Relaxed structures: Sc3Zr5N8

In Sc3Zr5N8, one N atom in 16 (next to 3 Sc and 3 Zr) was replaced by C, O or As. All runs used one cell of 32 atoms, in which the atoms and the lattice relaxed.

Sc3Zr5N8 (R-3m), relaxed in r2SCAN:
{"group": "R-3m", "cell": {"a": 6.435, "c": 15.782}, "sites": [["N", "6c", 0, 0, 0.2499], ["N", "18h", 0.0012, 0.5006, 0.7506], ["Sc", "9d", 0, 0.5, 0.5], ["Zr", "3a", 0, 0, 0], ["Zr", "3b", 0, 0, 0.5], ["Zr", "9e", 0, 0.5, 0]]}

Sc3Zr5N8 (R-3m), relaxed in PBEsol:
{"group": "R-3m", "cell": {"a": 6.388, "c": 15.667}, "sites": [["N", "6c", 0, 0, 0.2498], ["N", "18h", 0.0013, 0.5006, 0.7506], ["Sc", "9d", 0, 0.5, 0.5], ["Zr", "3a", 0, 0, 0], ["Zr", "3b", 0, 0, 0.5], ["Zr", "9e", 0, 0.5, 0]]}

Sc3Zr5N8 (R-3m), relaxed in r2SCAN+rVV10:
{"group": "R-3m", "cell": {"a": 6.423, "c": 15.752}, "sites": [["N", "6c", 0, 0, 0.2498], ["N", "18h", 0.0013, 0.5007, 0.7506], ["Sc", "9d", 0, 0.5, 0.5], ["Zr", "3a", 0, 0, 0], ["Zr", "3b", 0, 0, 0.5], ["Zr", "9e", 0, 0.5, 0]]}

Sc3Zr5N8 (R-3m), relaxed in HSE06:
{"group": "R-3m", "cell": {"a": 6.407, "c": 15.719}, "sites": [["N", "6c", 0, 0, 0.2499], ["N", "18h", 0.0015, 0.5007, 0.7507], ["Sc", "9d", 0, 0.5, 0.5], ["Zr", "3a", 0, 0, 0], ["Zr", "3b", 0, 0, 0.5], ["Zr", "9e", 0, 0.5, 0]]}

C substituting for N (next to 3 Sc and 3 Zr) in Sc3Zr5N8 (R-3m), 1 in 16, relaxed in r2SCAN:
{"group": "R3m", "cell": {"a": 6.448, "c": 31.633}, "sites": [["C", "3a", 0, 0, 0.8745], ["N", "3a", 0, 0, 0.1242], ["N", "3a", 0, 0, 0.375], ["N", "3a", 0, 0, 0.6257], ["N", "9b", 0.0018, 0.5009, 0.1245], ["N", "9b", 0.1669, 0.3338, 0.2086], ["N", "9b", 0.1672, 0.3344, 0.9585], ["N", "9b", 0.1672, 0.3344, 0.7086], ["Sc", "9b", 0.0001, 0.5001, 0.7499], ["Sc", "9b", 0.0003, 0.5002, 0.25], ["Zr", "3a", 0, 0, 0], ["Zr", "3a", 0, 0, 0.25], ["Zr", "3a", 0, 0, 0.5], ["Zr", "3a", 0, 0, 0.75], ["Zr", "9b", 0, 0.5, 0], ["Zr", "9b", 0.0017, 0.5009, 0.5002]]}

C substituting for N (next to 3 Sc and 3 Zr) in Sc3Zr5N8 (R-3m), 1 in 16, relaxed in PBEsol:
{"group": "R3m", "cell": {"a": 6.4, "c": 31.4}, "sites": [["C", "3a", 0, 0, 0.1254], ["N", "3a", 0, 0, 0.3745], ["N", "3a", 0, 0, 0.6249], ["N", "3a", 0, 0, 0.8758], ["N", "9b", 0.0007, 0.5004, 0.1247], ["N", "9b", 0.0008, 0.5004, 0.3749], ["N", "9b", 0.0012, 0.5006, 0.6248], ["N", "9b", 0.1675, 0.335, 0.2088], ["Sc", "9b", 0.1667, 0.3333, 0.5834], ["Sc", "9b", 0.167, 0.3341, 0.0833], ["Zr", "3a", 0, 0, 0], ["Zr", "3a", 0, 0, 0.25], ["Zr", "3a", 0, 0, 0.5], ["Zr", "3a", 0, 0, 0.7501], ["Zr", "9b", 0.1667, 0.3334, 0.3333], ["Zr", "9b", 0.1672, 0.3345, 0.8332]]}

C substituting for N (next to 3 Sc and 3 Zr) in Sc3Zr5N8 (R-3m), 1 in 16, relaxed in r2SCAN+rVV10:
{"group": "R3m", "cell": {"a": 6.436, "c": 31.569}, "sites": [["C", "3a", 0, 0, 0.1255], ["N", "3a", 0, 0, 0.3744], ["N", "3a", 0, 0, 0.625], ["N", "3a", 0, 0, 0.8758], ["N", "9b", 0.0007, 0.5003, 0.1247], ["N", "9b", 0.0009, 0.5005, 0.3749], ["N", "9b", 0.0012, 0.5006, 0.6247], ["N", "9b", 0.1676, 0.3352, 0.2089], ["Sc", "9b", 0.1667, 0.3334, 0.5834], ["Sc", "9b", 0.1669, 0.3337, 0.0833], ["Zr", "3a", 0, 0, 0.25], ["Zr", "3a", 0, 0, 0.5], ["Zr", "3a", 0, 0, 0.75], ["Zr", "3a", 0, 0, 0], ["Zr", "9b", 0.1667, 0.3334, 0.3333], ["Zr", "9b", 0.1675, 0.3349, 0.8332]]}

C substituting for N (next to 3 Sc and 3 Zr) in Sc3Zr5N8 (R-3m), 1 in 16, relaxed in HSE06:
{"group": "R3m", "cell": {"a": 6.42, "c": 31.507}, "sites": [["C", "3a", 0, 0, 0.8745], ["N", "3a", 0, 0, 0.1243], ["N", "3a", 0, 0, 0.375], ["N", "3a", 0, 0, 0.6257], ["N", "9b", 0.002, 0.501, 0.1245], ["N", "9b", 0.167, 0.334, 0.2086], ["N", "9b", 0.1672, 0.3344, 0.9585], ["N", "9b", 0.1674, 0.3347, 0.7086], ["Sc", "9b", 0.0001, 0.5001, 0.7499], ["Sc", "9b", 0.0003, 0.5001, 0.2499], ["Zr", "3a", 0, 0, 0], ["Zr", "3a", 0, 0, 0.25], ["Zr", "3a", 0, 0, 0.5], ["Zr", "3a", 0, 0, 0.7499], ["Zr", "9b", 0.0018, 0.5009, 0.5002], ["Zr", "9b", 0.1667, 0.3334, 0.3334]]}

O substituting for N (next to 3 Sc and 3 Zr) in Sc3Zr5N8 (R-3m), 1 in 16, relaxed in r2SCAN:
{"group": "R3m", "cell": {"a": 6.433, "c": 31.557}, "sites": [["N", "3a", 0, 0, 0.3756], ["N", "3a", 0, 0, 0.625], ["N", "3a", 0, 0, 0.8757], ["N", "9b", 0.0013, 0.5007, 0.6247], ["N", "9b", 0.0033, 0.5016, 0.1245], ["N", "9b", 0.1667, 0.3334, 0.2085], ["N", "9b", 0.1679, 0.3359, 0.7089], ["O", "3a", 0, 0, 0.1242], ["Sc", "9b", 0.1668, 0.3336, 0.5834], ["Sc", "9b", 0.1697, 0.3394, 0.0826], ["Zr", "3a", 0, 0, 0], ["Zr", "3a", 0, 0, 0.25], ["Zr", "3a", 0, 0, 0.4999], ["Zr", "3a", 0, 0, 0.7503], ["Zr", "9b", 0.0004, 0.5002, 0], ["Zr", "9b", 0.0087, 0.5043, 0.5006]]}

O substituting for N (next to 3 Sc and 3 Zr) in Sc3Zr5N8 (R-3m), 1 in 16, relaxed in PBEsol:
{"group": "R3m", "cell": {"a": 6.387, "c": 31.322}, "sites": [["N", "3a", 0, 0, 0.1245], ["N", "3a", 0, 0, 0.3751], ["N", "3a", 0, 0, 0.6244], ["N", "9b", 0.0005, 0.5003, 0.1248], ["N", "9b", 0.0027, 0.5013, 0.6244], ["N", "9b", 0.1673, 0.3347, 0.7087], ["N", "9b", 0.1679, 0.3358, 0.2088], ["O", "3a", 0, 0, 0.8759], ["Sc", "9b", 0.0001, 0.5, 0.75], ["Sc", "9b", 0.0058, 0.5029, 0.2507], ["Zr", "3a", 0, 0, 0.2498], ["Zr", "3a", 0, 0, 0.5001], ["Zr", "3a", 0, 0, 0.75], ["Zr", "3a", 0, 0, 0.9999], ["Zr", "9b", 0.1668, 0.3335, 0.3333], ["Zr", "9b", 0.1702, 0.3404, 0.8327]]}

O substituting for N (next to 3 Sc and 3 Zr) in Sc3Zr5N8 (R-3m), 1 in 16, relaxed in r2SCAN+rVV10:
{"group": "R3m", "cell": {"a": 6.42, "c": 31.496}, "sites": [["N", "3a", 0, 0, 0.3756], ["N", "3a", 0, 0, 0.6249], ["N", "3a", 0, 0, 0.8758], ["N", "9b", 0.0014, 0.5007, 0.6246], ["N", "9b", 0.0034, 0.5017, 0.1245], ["N", "9b", 0.1668, 0.3335, 0.2085], ["N", "9b", 0.168, 0.336, 0.709], ["O", "3a", 0, 0, 0.1241], ["Sc", "9b", 0.1668, 0.3336, 0.5833], ["Sc", "9b", 0.1696, 0.3392, 0.0826], ["Zr", "3a", 0, 0, 0], ["Zr", "3a", 0, 0, 0.25], ["Zr", "3a", 0, 0, 0.4999], ["Zr", "3a", 0, 0, 0.7503], ["Zr", "9b", 0.0003, 0.5002, 0], ["Zr", "9b", 0.0083, 0.5042, 0.5006]]}

O substituting for N (next to 3 Sc and 3 Zr) in Sc3Zr5N8 (R-3m), 1 in 16, relaxed in HSE06:
{"group": "R3m", "cell": {"a": 6.404, "c": 31.438}, "sites": [["N", "3a", 0, 0, 0.124], ["N", "3a", 0, 0, 0.375], ["N", "3a", 0, 0, 0.6244], ["N", "9b", 0, 0.5, 0.1248], ["N", "9b", 0.0027, 0.5014, 0.6243], ["N", "9b", 0.1674, 0.3348, 0.7087], ["N", "9b", 0.1687, 0.3374, 0.209], ["O", "3a", 0, 0, 0.8758], ["Sc", "9b", 0.0005, 0.5002, 0.75], ["Sc", "9b", 0.0061, 0.503, 0.2508], ["Zr", "3a", 0, 0, 0], ["Zr", "3a", 0, 0, 0.2496], ["Zr", "3a", 0, 0, 0.5001], ["Zr", "3a", 0, 0, 0.75], ["Zr", "9b", 0.1669, 0.3339, 0.3333], ["Zr", "9b", 0.1714, 0.3429, 0.8328]]}

As substituting for N (next to 3 Sc and 3 Zr) in Sc3Zr5N8 (R-3m), 1 in 16, relaxed in r2SCAN:
{"group": "R3m", "cell": {"a": 6.521, "c": 31.985}, "sites": [["As", "3a", 0, 0, 0.8772], ["N", "3a", 0, 0, 0.1207], ["N", "3a", 0, 0, 0.3748], ["N", "3a", 0, 0, 0.6277], ["N", "9b", 0.0021, 0.501, 0.1235], ["N", "9b", 0.1673, 0.3346, 0.7084], ["N", "9b", 0.1683, 0.3366, 0.2085], ["N", "9b", 0.1689, 0.3379, 0.9596], ["Sc", "9b", 0.0236, 0.5118, 0.2537], ["Sc", "9b", 0.1674, 0.3348, 0.0824], ["Zr", "3a", 0, 0, 0.0002], ["Zr", "3a", 0, 0, 0.2491], ["Zr", "3a", 0, 0, 0.5001], ["Zr", "3a", 0, 0, 0.7497], ["Zr", "9b", 0.0016, 0.5008, 0.0009], ["Zr", "9b", 0.1766, 0.3533, 0.8298]]}

As substituting for N (next to 3 Sc and 3 Zr) in Sc3Zr5N8 (R-3m), 1 in 16, relaxed in PBEsol:
{"group": "R3m", "cell": {"a": 6.472, "c": 31.738}, "sites": [["As", "3a", 0, 0, 0.8775], ["N", "3a", 0, 0, 0.1208], ["N", "3a", 0, 0, 0.3749], ["N", "3a", 0, 0, 0.6278], ["N", "9b", 0.0023, 0.5012, 0.1235], ["N", "9b", 0.1674, 0.3347, 0.7084], ["N", "9b", 0.1677, 0.3354, 0.2084], ["N", "9b", 0.1686, 0.3372, 0.9595], ["Sc", "9b", 0.0243, 0.5121, 0.2538], ["Sc", "9b", 0.1675, 0.335, 0.0823], ["Zr", "3a", 0, 0, 0.0002], ["Zr", "3a", 0, 0, 0.2494], ["Zr", "3a", 0, 0, 0.5001], ["Zr", "3a", 0, 0, 0.7497], ["Zr", "9b", 0.0017, 0.5009, 0.001], ["Zr", "9b", 0.1761, 0.3521, 0.8296]]}

As substituting for N (next to 3 Sc and 3 Zr) in Sc3Zr5N8 (R-3m), 1 in 16, relaxed in r2SCAN+rVV10:
{"group": "R3m", "cell": {"a": 6.507, "c": 31.921}, "sites": [["As", "3a", 0, 0, 0.8772], ["N", "3a", 0, 0, 0.1206], ["N", "3a", 0, 0, 0.3748], ["N", "3a", 0, 0, 0.6277], ["N", "9b", 0.0022, 0.5011, 0.1235], ["N", "9b", 0.1674, 0.3348, 0.7084], ["N", "9b", 0.1684, 0.3368, 0.2086], ["N", "9b", 0.1689, 0.3377, 0.9596], ["Sc", "9b", 0.0236, 0.5118, 0.2537], ["Sc", "9b", 0.1674, 0.3348, 0.0824], ["Zr", "3a", 0, 0, 0.0002], ["Zr", "3a", 0, 0, 0.2491], ["Zr", "3a", 0, 0, 0.5001], ["Zr", "3a", 0, 0, 0.7497], ["Zr", "9b", 0.0015, 0.5008, 0.0009], ["Zr", "9b", 0.1766, 0.3533, 0.8298]]}

As substituting for N (next to 3 Sc and 3 Zr) in Sc3Zr5N8 (R-3m), 1 in 16, relaxed in HSE06:
{"group": "R3m", "cell": {"a": 6.492, "c": 31.861}, "sites": [["As", "3a", 0, 0, 0.123], ["N", "3a", 0, 0, 0.3725], ["N", "3a", 0, 0, 0.6253], ["N", "3a", 0, 0, 0.8794], ["N", "9b", 0.0017, 0.5009, 0.6249], ["N", "9b", 0.0041, 0.502, 0.1247], ["N", "9b", 0.0045, 0.5022, 0.3738], ["N", "9b", 0.1677, 0.3353, 0.2099], ["Sc", "9b", 0.0012, 0.5006, 0.251], ["Sc", "9b", 0.1784, 0.3567, 0.0796], ["Zr", "3a", 0, 0, 0.2502], ["Zr", "3a", 0, 0, 0.4998], ["Zr", "3a", 0, 0, 0.751], ["Zr", "3a", 0, 0, 0.9998], ["Zr", "9b", 0.0208, 0.5104, 0.5035], ["Zr", "9b", 0.1673, 0.3345, 0.3324]]}
